Relaxed structures: LuVO4

In LuVO4, every V atom was replaced by As, Nb or Ta. Each began in the structure of LuVO4, and the atoms and the lattice relaxed within its symmetry.

LuTaO4 (I41/a), held on the lattice of LuVO4, relaxed in r2SCAN:
{"group": "I4_1/a", "origin": 2, "cell": {"a": 4.97, "c": 10.991}, "sites": [["Lu", "4a", 0, 0.25, 0.125], ["O", "16f", 0.1911, 0.0015, 0.2831], ["Ta", "4b", 0, 0.25, 0.625]]}

LuTaO4 (I41/a), held on the lattice of LuVO4, relaxed in PBEsol:
{"group": "I4_1/a", "origin": 2, "cell": {"a": 4.954, "c": 10.94}, "sites": [["Lu", "4a", 0, 0.25, 0.125], ["O", "16f", 0.1934, 0.499, 0.2819], ["Ta", "4b", 0, 0.25, 0.625]]}
